Computed properties of RbK4AuBi2 (R-3m)

This crystal was built from RbK4CuSb2 (R-3m) by replacing Cu by Au, then replacing Sb by Bi.

How was it computed?
We optimised the atoms and lattice with plane-wave r2SCAN in our DFT code, keeping the symmetry. For comparison we relaxed it with PBEsol (our DFT code) and the machine-learned potential MACE-MPA-0+D3(BJ).

Computing times, on virtual CPUs of a shared AMD EPYC server
Method | k-points | One run
r2SCAN (our DFT code) | 5×5×5 | 51 s on 1 CPU
PBEsol (our DFT code) | 5×5×5 | 33 s on 1 CPU
r2SCAN+D3(BJ) (GPAW) | 5×5×5 | not given
MS1 (VASP) | 5×5×5 | not given
HSE06 (our DFT code) | 3×3×3 | 28 s on 2 CPUs
HISS (our DFT code) | 3×3×3 | 39 s on 2 CPUs
MACE-MPA-0+D3(BJ) | n/a | under 1 s on 1 CPU
One run is the wall time to compute the 8-atom cell from scratch, at fixed geometry with those k-points, plus any analysis of its bands, orbitals and charges, which differs between methods.

Spin-orbit coupling is left out of the properties listed below, though the crystal holds Bi.

Where are the atoms?
data_RbK4AuBi2
_symmetry_space_group_name_H-M 'R-3m'
_symmetry_Int_Tables_number 166
_cell_length_a 6.059
_cell_length_b 6.059
_cell_length_c 29.657
_cell_angle_alpha 90
_cell_angle_beta 90
_cell_angle_gamma 120
loop_
_atom_site_label
_atom_site_fract_x
_atom_site_fract_y
_atom_site_fract_z
K1 0 0 0.1338
K2 0 0 0.2818
Au1 0 0 0.5
Rb1 0 0 0
Bi1 0 0 0.4079

What is known of its stability?
At 0 K, r2SCAN finds no imaginary vibration at the zone centre.

What does the calculation predict?
Property | r2SCAN | PBEsol | MACE-MPA-0+D3(BJ)
Band gap (eV) | 0.73 | 0.33 | n/a
Formation energy (eV/atom) | −0.532 | −0.400 | −0.415
Volume per atom (Å³) | 39.29 | 38.31 | 37.49
Bulk modulus (GPa) | n/a | 15 | 18
Harmonic-mean electron mass (m_e) | 0.168 | 0.135 | n/a
Harmonic-mean hole mass (m_e) | 0.66 | 0.57 | n/a

In r2SCAN the gap is indirect; the valence edge is mainly Bi p. The hybrid HISS in our DFT code disagrees on the band gap, giving 1.01 eV.